Trigonal Nb2V3Mo2 from first principles

This crystal was modelled from Ti2V3Mo2 (R-3m) by replacing Ti by Hf, then replacing Hf by Nb.

The geometry is from r2SCAN (our DFT code, 500 eV cutoff) under symmetry constraints. Values from the hybrid HSE06 (our DFT code) and PBEsol (our DFT code) follow a separate relaxation.

Computing times, on virtual CPUs of a shared AMD EPYC server
Method | k-points | One run
r2SCAN (our DFT code) | 9×9×6 | 75 s on 1 CPU
r2SCAN (VASP) | 9×9×6 | not given
PBEsol (our DFT code) | 9×9×6 | 44 s on 1 CPU
r2SCAN+SOC (our DFT code) | 9×9×6 | 1.9 min on 2 CPUs
HSE06 (our DFT code) | 7×7×5 | 51 s on 4 CPUs
HSE12s (our DFT code) | 7×7×5 | 61 s on 4 CPUs
One run is the wall time to compute the 7-atom cell from scratch, at fixed geometry with those k-points, plus any analysis of its bands, orbitals and charges, which differs between methods.

HSE06 tends to make a metal's bands too wide and its moments too large, so a GGA is often nearer to measurement. The density of states is a broadened average over interpolated bands, and can be 20% or more from the value at the Fermi level itself. A review of the runs doubts the volume per atom, density of states and formation energy from HSE06 (our DFT code), as this method may have relaxed the cell to another structure than the given one.

Property | Method and value
Formation energy (eV/atom) | r2SCAN gives −0.029, HSE06 gives −0.027, PBEsol gives −0.029
Volume per atom (Å³) | r2SCAN gives 15.25, HSE06 gives 15.04, PBEsol gives 14.89
Bulk modulus (GPa) | PBEsol gives 213
Density of states at E_F (states/eV per atom) | r2SCAN gives 1.13, HSE06 gives 0.87, PBEsol gives 1.15
Shear modulus (GPa) | PBEsol gives 52
Debye temperature from elasticity (K) | PBEsol gives 339

It has no band gap in r2SCAN. It has none in HSE06 or HSE12s either.

At 0 K, PBEsol finds no imaginary vibration at the zone centre.

The crystal is trigonal (R-3m). Its primitive cell in JSON:
{"lattice_angstrom": [[2.232, 3.8659, 0.0], [-2.232, 3.8659, 0.0], [0.0, -2.5772, 6.1839]], "species": ["Nb", "Nb", "V", "V", "V", "Mo", "Mo"], "fractional": [[0.4242, 0.4242, 0.2726], [0.5758, 0.5758, 0.7274], [0.0, 0.0, 0.0], [0.286, 0.286, 0.858], [0.714, 0.714, 0.142], [0.1423, 0.1423, 0.427], [0.8577, 0.8577, 0.573]]}